Relaxed structures: Cu2ZnGeTe4

In Cu2ZnGeTe4, one Te atom in 16 was replaced by S, Cl or Br. All runs used one cell of 32 atoms, in which the atoms and the lattice relaxed.

S substituting for Te in Cu2ZnGeTe4 (I-4), 1 in 16, relaxed in r2SCAN:
32
Lattice="5.9862 5.9882 0.0146 -5.9921 5.9942 -0.0029 0.0204 -5.9795 11.8501" pbc="T T T"
Cu -0.003 6.036 0.022
Zn -2.965 8.992 0.03
Te -1.475 1.455 1.392
Te -4.481 4.587 1.456
Te 1.501 4.579 1.468
Te -1.484 7.439 1.557
Ge 0.002 3.003 2.956
Cu -3.007 5.973 3.044
Cu 3.017 6.029 2.955
Ge 0.036 9.034 3.025
Te 1.497 1.494 4.514
Te -1.579 4.413 4.519
Te 4.412 4.527 4.506
Te 1.599 7.503 4.511
Cu 2.975 2.995 5.934
Zn -0.006 5.981 5.913
Zn -0.133 0.11 6.07
Cu -2.834 2.816 6.121
Te 1.541 -1.539 7.352
S -1.539 1.468 7.44
Te 4.498 1.573 7.4
Te 1.51 4.451 7.405
Cu -0.176 2.826 8.732
Ge -2.906 0.093 8.788
Cu 0.038 -2.96 8.869
Ge 3.004 0 8.892
Te -1.391 -1.416 10.341
Te -4.485 1.533 10.342
Te 1.418 1.526 10.334
Te -1.397 4.469 10.331
Zn 2.998 3.044 11.796
Cu 0.039 5.993 11.789

S substituting for Te in Cu2ZnGeTe4 (I-4), 1 in 16, relaxed in PBEsol:
32
Lattice="5.9446 5.9473 0.0131 -5.945 5.9476 -0.0031 0.0163 -5.9375 11.7603" pbc="T T T"
Cu -0.004 5.993 0.018
Zn -2.939 8.924 0.031
Te -1.471 1.423 1.373
Te -4.436 4.567 1.437
Te 1.505 4.571 1.449
Te -1.48 7.364 1.542
Ge 0.006 2.982 2.93
Cu 3.001 5.989 2.933
Cu -2.984 5.924 3.019
Ge 0.039 8.969 3.005
Te 1.506 1.468 4.484
Te -1.589 4.385 4.489
Te 4.36 4.508 4.485
Te 1.61 7.437 4.488
Cu 2.949 2.972 5.892
Zn -0.007 5.932 5.865
Zn -0.132 0.115 6.028
Cu -2.81 2.794 6.076
Te 1.521 -1.547 7.285
Te 4.478 1.581 7.337
Te 1.476 4.391 7.349
S -1.504 1.491 7.369
Ge -2.885 0.095 8.714
Cu -0.169 2.807 8.652
Cu 0.036 -2.937 8.8
Ge 2.982 0 8.828
Te -1.368 -1.421 10.271
Te -4.474 1.531 10.273
Te 1.383 1.529 10.261
Te -1.364 4.416 10.259
Zn 2.976 3.018 11.702
Cu 0.042 5.942 11.693

Cl substituting for Te in Cu2ZnGeTe4 (I-4), 1 in 16, relaxed in r2SCAN:
32
Lattice="6.0444 6.0022 -0.1106 -5.9678 5.9259 0.0145 -0.1619 -6.0585 12.1243" pbc="T T T"
Cu 5.9 5.893 -0.079
Te -1.427 7.389 1.431
Te -1.599 1.337 1.549
Te -4.528 4.481 1.523
Te 1.504 4.526 1.491
Cu -2.947 5.949 2.913
Ge -0.028 2.94 2.973
Cu 2.991 5.944 3.024
Ge 0.043 8.943 3.008
Te 1.633 1.501 4.451
Te -1.568 4.476 4.476
Te 4.429 4.489 4.564
Te 1.569 7.417 4.562
Zn 0.085 0.038 5.979
Cu -3.009 3.027 5.987
Cu 2.948 3.009 6.049
Zn 0.012 5.866 6.06
Cl -1.108 1.797 7.034
Te 4.401 1.497 7.511
Te 1.389 -1.661 7.569
Te 1.507 4.41 7.609
Ge 2.893 -0.08 9.034
Cu -0.063 2.892 8.957
Ge -2.957 0.168 9.059
Cu -0.157 -3.074 9.163
Te 1.237 1.338 10.522
Te -1.586 4.241 10.52
Te -1.683 -1.631 10.661
Te -4.807 1.256 10.716
Zn 2.827 2.851 12.01
Zn 2.741 -3.122 12.057
Cu -0.155 -0.176 12.069

Cl substituting for Te in Cu2ZnGeTe4 (I-4), 1 in 16, relaxed in PBEsol:
32
Lattice="5.9954 5.9495 -0.108 -5.9116 5.866 0.0153 -0.1636 -5.9987 12.0299" pbc="T T T"
Cu 5.849 5.838 -0.083
Te -1.416 7.306 1.416
Te -1.601 1.304 1.522
Te -4.471 4.461 1.502
Te 1.496 4.5 1.473
Ge -0.034 2.909 2.949
Cu -2.915 5.897 2.896
Cu 2.961 5.891 3
Ge 0.054 8.866 2.989
Te 1.634 1.485 4.434
Te -1.574 4.436 4.457
Te 4.372 4.459 4.54
Te 1.575 7.34 4.545
Zn 0.091 0.022 5.936
Cu -2.952 2.963 5.972
Cu 2.922 2.988 6.011
Zn 0.016 5.807 6.012
Cl -1.097 1.796 6.992
Te 1.377 -1.671 7.51
Te 4.378 1.505 7.45
Te 1.498 4.368 7.565
Cu -0.076 2.855 8.869
Ge 2.87 -0.073 8.97
Ge -2.906 0.208 8.958
Cu -0.15 -3.036 9.089
Te 1.204 1.341 10.448
Te -1.555 4.183 10.448
Te -1.665 -1.608 10.566
Te -4.774 1.238 10.627
Zn 2.801 2.833 11.908
Zn 2.71 -3.089 11.961
Cu -0.155 -0.171 11.969

Br substituting for Te in Cu2ZnGeTe4 (I-4), 1 in 16, relaxed in r2SCAN:
32
Lattice="6.0449 6.012 -0.1032 -5.992 5.9594 0.0143 -0.1424 -6.073 12.1503" pbc="T T T"
Zn 2.982 8.928 -0.083
Cu 5.891 5.908 -0.046
Te -1.448 7.418 1.401
Te -4.549 4.502 1.523
Te 1.497 4.54 1.501
Te -1.599 1.351 1.571
Cu -2.96 5.987 2.9
Ge -0.029 2.955 2.993
Cu 2.984 5.956 3.041
Ge 0.013 8.96 2.994
Te 1.655 1.507 4.451
Te -1.572 4.524 4.469
Te 4.437 4.478 4.554
Te 1.545 7.448 4.553
Zn 0.139 -0.03 5.939
Cu -3.074 3.098 5.939
Cu 2.958 3.014 6.069
Zn 0.005 5.898 6.081
Br -1.156 1.784 7.08
Te 4.414 1.496 7.525
Te 1.401 -1.676 7.595
Te 1.525 4.444 7.62
Ge 2.907 -0.077 9.055
Ge -2.974 0.162 9.139
Cu -0.004 2.968 9.055
Cu -0.154 -3.087 9.185
Te 1.263 1.345 10.565
Te -1.596 4.288 10.563
Te -1.67 -1.647 10.696
Te -4.836 1.287 10.756
Zn 2.751 -3.124 12.087
Cu -0.143 -0.179 12.095

Br substituting for Te in Cu2ZnGeTe4 (I-4), 1 in 16, relaxed in PBEsol:
32
Lattice="5.9953 5.9513 -0.1045 -5.934 5.8904 0.0155 -0.1489 -6.008 12.0737" pbc="T T T"
Cu 5.837 5.848 -0.051
Zn 2.96 8.835 -0.093
Te -1.435 7.323 1.381
Te -4.49 4.477 1.504
Te 1.489 4.502 1.487
Te -1.609 1.31 1.553
Cu -2.926 5.929 2.88
Ge -0.039 2.916 2.974
Cu 2.951 5.891 3.025
Ge 0.024 8.87 2.973
Te 1.655 1.485 4.436
Te 4.377 4.437 4.536
Te -1.58 4.483 4.454
Te 1.546 7.358 4.54
Zn 0.142 -0.045 5.903
Cu -3.028 3.039 5.924
Cu 2.926 2.986 6.036
Zn 0.009 5.826 6.046
Br -1.127 1.798 7.027
Te 1.379 -1.685 7.548
Te 4.382 1.5 7.475
Te 1.52 4.397 7.59
Ge 2.877 -0.074 9.002
Ge -2.906 0.21 9.049
Cu -0.016 2.93 8.982
Cu -0.151 -3.054 9.125
Te 1.224 1.338 10.505
Te -1.571 4.222 10.507
Te -1.654 -1.631 10.618
Te -4.804 1.255 10.681
Zn 2.71 -3.093 12.002
Cu -0.144 -0.184 12.014
